Relaxed structures: Cd7ZnSeTe7

One point defect at a time was put into Cd7ZnSeTe7: Cd vacancy (site 3 of 7); Te-on-Cd antisite (site 3 of 7); Te vacancy (site 6 of 7). The perfect cell has 48 atoms. Its lattice was held, and the atoms relaxed.

A neutral Cd vacancy (site 3 of 7) in Cd7ZnSeTe7 (R3m), 48-atom cell, relaxed in r2SCAN:
47
Lattice="6.8376 -3.9477 0 6.8376 3.9477 0 -2.2792 1.3159 29.854" pbc="T T T"
Cd 6.838 -3.941 0.02
Cd 4.553 -0.004 0.02
Cd 9.123 -0.003 0.021
Te -0.001 0.002 2.849
Te 4.556 -0.001 2.849
Te 9.118 -0.001 2.849
Cd 2.283 -1.313 3.94
Cd 6.837 -1.32 3.94
Cd 4.554 2.634 3.939
Te 6.837 -1.09 6.729
Te 4.753 2.519 6.729
Te 8.921 2.52 6.729
Cd 4.558 -2.632 7.484
Cd 2.279 1.316 7.484
Te 6.837 1.316 10.145
Te 4.558 -2.631 10.382
Te 2.278 1.316 10.382
Cd 4.643 0.05 11.321
Cd 9.031 0.049 11.322
Cd 6.837 3.85 11.321
Te 4.561 0.003 14.197
Te 9.113 0.002 14.197
Te 6.837 3.944 14.197
Zn 6.837 -1.312 14.969
Zn 4.561 2.63 14.969
Zn 9.113 2.63 14.969
Te 2.28 -1.315 17.642
Te 6.838 -1.317 17.642
Te 4.557 2.632 17.643
Cd 4.559 -2.632 18.663
Cd 2.279 1.316 18.663
Cd 6.838 1.316 18.661
Se 4.559 -2.631 21.334
Se 2.279 1.315 21.334
Se 6.839 1.315 21.332
Cd 4.56 0.001 22.102
Cd 9.119 -0.001 22.102
Cd 6.838 3.946 22.102
Te 4.559 0.002 24.957
Te 9.12 -0.002 24.957
Te 6.836 3.946 24.957
Cd 2.28 -1.317 25.985
Cd 6.839 -1.316 25.985
Cd 4.56 2.631 26
Te 2.279 -1.316 28.824
Te 6.838 -1.316 28.824
Te 4.559 2.632 28.841

A neutral Cd vacancy (site 3 of 7) in Cd7ZnSeTe7 (R3m), 48-atom cell, relaxed in PBEsol:
47
Lattice="6.7707 -3.9091 0 6.7707 3.9091 0 -2.2569 1.303 29.5443" pbc="T T T"
Cd 6.771 -3.901 0.049
Cd 4.507 -0.004 0.049
Cd 9.035 -0.004 0.048
Te 0 0.006 2.851
Te 4.508 -0.003 2.851
Te 9.034 -0.004 2.851
Cd 6.771 -1.302 3.934
Cd 4.515 2.605 3.935
Cd 9.027 2.605 3.934
Te 6.77 -1.031 6.698
Te 4.75 2.47 6.699
Te 8.791 2.47 6.698
Cd 4.513 -2.606 7.383
Cd 2.257 1.303 7.383
Te 6.769 1.304 9.945
Te 4.512 -2.606 10.257
Te 2.256 1.304 10.257
Cd 4.61 0.057 11.167
Cd 8.928 0.057 11.168
Cd 6.769 3.797 11.167
Te 4.521 0.004 14.015
Te 9.022 0.004 14.016
Te 6.771 3.901 14.015
Zn 2.257 -1.303 14.782
Zn 6.771 -1.303 14.782
Zn 4.515 2.605 14.783
Te 2.26 -1.301 17.439
Te 6.771 -1.307 17.439
Te 4.511 2.608 17.44
Cd 4.514 -2.606 18.462
Cd 2.257 1.303 18.462
Cd 6.772 1.303 18.451
Se 4.514 -2.605 21.112
Se 2.256 1.303 21.112
Se 6.772 1.303 21.104
Cd 4.515 0.002 21.878
Cd 9.028 0 21.878
Cd 6.77 3.906 21.878
Te 4.514 0.004 24.711
Te 9.03 -0.002 24.711
Te 6.768 3.907 24.711
Cd 2.257 -1.303 25.733
Cd 6.771 -1.303 25.733
Cd 4.514 2.606 25.752
Te 2.257 -1.303 28.546
Te 6.771 -1.303 28.546
Te 4.514 2.606 28.567

A neutral Te-on-Cd antisite (site 3 of 7) in Cd7ZnSeTe7 (R3m), 48-atom cell, relaxed in r2SCAN:
48
Lattice="6.8376 -3.9477 0 6.8376 3.9477 0 -2.2792 1.3159 29.854" pbc="T T T"
Te 8.92 0.114 2.643
Te 4.357 0.148 2.706
Te 6.609 4.048 2.706
Cd 6.638 -1.184 3.625
Cd 8.903 2.738 3.625
Cd 4.286 2.789 3.792
Te 6.927 -1.533 6.456
Te 2.512 -1.285 6.456
Te 4.784 2.501 6.483
Cd 11.434 1.092 7.538
Cd 2.492 1.395 7.538
Te 7.695 0.821 7.978
Te 2.329 1.298 10.388
Te 11.436 1.282 10.388
Te 6.91 1.274 10.837
Cd 4.514 -0.077 11.491
Cd 0.045 0.077 11.491
Cd 9.266 -0.086 11.566
Te 0.053 -0.014 14.328
Te 4.597 -0.039 14.328
Te 9.196 -0.046 14.384
Zn 2.328 -1.343 15.095
Zn 6.886 -1.345 15.095
Zn 4.624 2.594 15.106
Te 6.86 -1.328 17.737
Te 4.598 2.609 17.746
Te 9.138 2.618 17.737
Cd 2.303 1.306 18.716
Cd 6.87 1.297 18.739
Cd 11.417 1.3 18.716
Se 4.545 -2.625 21.366
Se 2.266 1.324 21.366
Se 6.827 1.322 21.382
Cd -0.014 0.011 22.09
Cd 4.542 0.007 22.09
Cd 9.106 0.006 22.095
Te 4.497 0.038 24.919
Te 9.05 0.039 24.923
Te 6.774 3.982 24.919
Cd 2.217 -1.274 25.911
Cd 6.77 -1.283 25.911
Cd 4.489 2.672 25.909
Te 6.724 -1.263 28.729
Te 2.176 -1.244 28.729
Te 4.436 2.702 28.727
Cd 2.165 1.383 29.743
Cd 6.724 1.381 29.676
Cd 11.281 1.381 29.743

A neutral Te-on-Cd antisite (site 3 of 7) in Cd7ZnSeTe7 (R3m), 48-atom cell, relaxed in PBEsol:
48
Lattice="6.7707 -3.9091 0 6.7707 3.9091 0 -2.2569 1.303 29.5443" pbc="T T T"
Te 8.829 0.115 2.628
Te 13.305 0.102 2.688
Te 4.307 0.154 2.688
Cd 6.565 -1.168 3.597
Cd 8.808 2.716 3.597
Cd 4.239 2.765 3.768
Te 6.839 -1.541 6.39
Te 2.497 -1.243 6.39
Te 4.8 2.441 6.426
Cd 11.288 1.055 7.449
Cd 2.474 1.424 7.449
Te 7.631 0.806 7.893
Te 2.297 1.299 10.268
Te 11.308 1.27 10.268
Te 6.841 1.263 10.713
Cd 4.46 -0.072 11.353
Cd 0.036 0.083 11.353
Cd 9.172 -0.083 11.452
Te 0.054 -0.017 14.162
Te 4.555 -0.039 14.162
Te 9.106 -0.045 14.237
Zn 2.307 -1.329 14.923
Zn 6.818 -1.334 14.923
Zn 4.586 2.564 14.935
Te 2.278 -1.315 17.546
Te 6.792 -1.315 17.546
Te 4.556 2.582 17.556
Cd 2.281 1.294 18.519
Cd 6.805 1.283 18.544
Cd 11.305 1.287 18.519
Se 2.246 1.31 21.147
Se 11.273 1.309 21.147
Se 6.763 1.308 21.165
Cd -0.012 0.01 21.863
Cd 4.499 0.005 21.863
Cd 9.02 0.004 21.87
Te 4.455 0.037 24.667
Te 8.964 0.037 24.672
Te 6.709 3.942 24.667
Cd 2.198 -1.263 25.649
Cd 6.706 -1.272 25.649
Cd 4.448 2.644 25.65
Te 6.66 -1.252 28.44
Te 2.157 -1.233 28.44
Te 4.395 2.674 28.44
Cd 2.146 1.368 29.444
Cd 6.662 1.366 29.379
Cd 11.173 1.367 29.444

A neutral Te vacancy (site 6 of 7) in Cd7ZnSeTe7 (R3m), 48-atom cell, relaxed in r2SCAN:
47
Lattice="6.8376 -3.9477 0 6.8376 3.9477 0 -2.2792 1.3159 29.854" pbc="T T T"
Te -0.108 0.062 2.599
Te 4.472 0.037 2.715
Te 9.041 0.056 2.715
Cd 6.758 -1.295 3.72
Cd 2.162 -1.248 3.708
Cd 4.501 2.69 3.72
Te 2.251 -1.299 6.549
Te 6.822 -1.307 6.557
Te 4.543 2.641 6.557
Cd 4.539 -2.62 7.585
Cd 2.265 1.324 7.598
Cd 6.823 1.324 7.598
Te 4.605 -2.659 10.427
Te 2.324 1.29 10.434
Te 6.882 1.29 10.434
Cd 0.049 -0.028 11.479
Cd 4.606 -0.03 11.472
Cd 9.167 -0.026 11.472
Te 0.11 -0.064 14.326
Te 4.661 -0.055 14.316
Te 9.215 -0.061 14.316
Zn 2.403 -1.387 15.124
Zn 6.936 -1.382 15.11
Zn 4.665 2.579 15.11
Te 2.466 -1.424 17.783
Te 6.964 -1.385 17.766
Te 4.681 2.556 17.766
Cd 2.393 1.216 18.761
Cd 6.981 1.267 18.761
Cd 4.754 -2.745 18.88
Se 2.443 1.185 21.417
Se 7.033 1.239 21.417
Se 4.821 -2.783 21.556
Cd 4.774 -0.075 22.065
Cd 9.29 -0.15 22.065
Cd 0.257 -0.148 22.622
Te 4.419 -0.103 24.912
Te 9.136 0.172 24.912
Cd 1.419 -0.819 25.123
Cd 6.83 -0.742 26.111
Cd 4.058 2.352 26.111
Te 2.038 -1.177 28.334
Te 6.705 -1.245 28.827
Te 4.431 2.711 28.827
Cd 4.23 -2.442 29.577
Cd 2.154 1.25 29.745
Cd 6.832 1.457 29.745

A neutral Te vacancy (site 6 of 7) in Cd7ZnSeTe7 (R3m), 48-atom cell, relaxed in PBEsol:
47
Lattice="6.7707 -3.9091 0 6.7707 3.9091 0 -2.2569 1.303 29.5443" pbc="T T T"
Te -0.093 0.054 2.559
Te 4.445 0.027 2.678
Te 8.97 0.046 2.678
Cd 6.709 -1.292 3.673
Cd 2.155 -1.244 3.657
Cd 4.473 2.654 3.673
Te 2.236 -1.291 6.472
Te 6.764 -1.298 6.483
Te 4.506 2.61 6.483
Cd 4.501 -2.599 7.498
Cd 2.25 1.306 7.513
Cd 6.765 1.307 7.513
Te 4.558 -2.631 10.313
Te 2.299 1.279 10.322
Te 6.813 1.279 10.322
Cd 4.559 -0.029 11.349
Cd 9.075 -0.024 11.349
Cd 0.046 -0.026 11.357
Te 0.098 -0.057 14.178
Te 9.115 -0.054 14.166
Te 4.604 -0.048 14.166
Zn 6.857 -1.36 14.949
Zn 4.607 2.56 14.949
Zn 2.366 -1.366 14.964
Te 2.431 -1.403 17.607
Te 6.885 -1.363 17.588
Te 4.623 2.537 17.588
Cd 2.358 1.212 18.578
Cd 6.9 1.261 18.578
Cd 4.695 -2.711 18.692
Se 2.409 1.176 21.215
Se 6.957 1.235 21.215
Se 4.769 -2.753 21.345
Cd 4.721 -0.072 21.865
Cd 9.193 -0.143 21.865
Cd 0.247 -0.143 22.38
Te 4.347 -0.135 24.674
Te 9.061 0.212 24.674
Cd 1.366 -0.789 24.897
Cd 6.771 -0.741 25.83
Cd 4.027 2.325 25.83
Te 2.031 -1.172 28.01
Te 6.655 -1.243 28.528
Te 4.405 2.676 28.528
Cd 4.202 -2.426 29.255
Cd 2.15 1.227 29.425
Cd 6.783 1.434 29.425
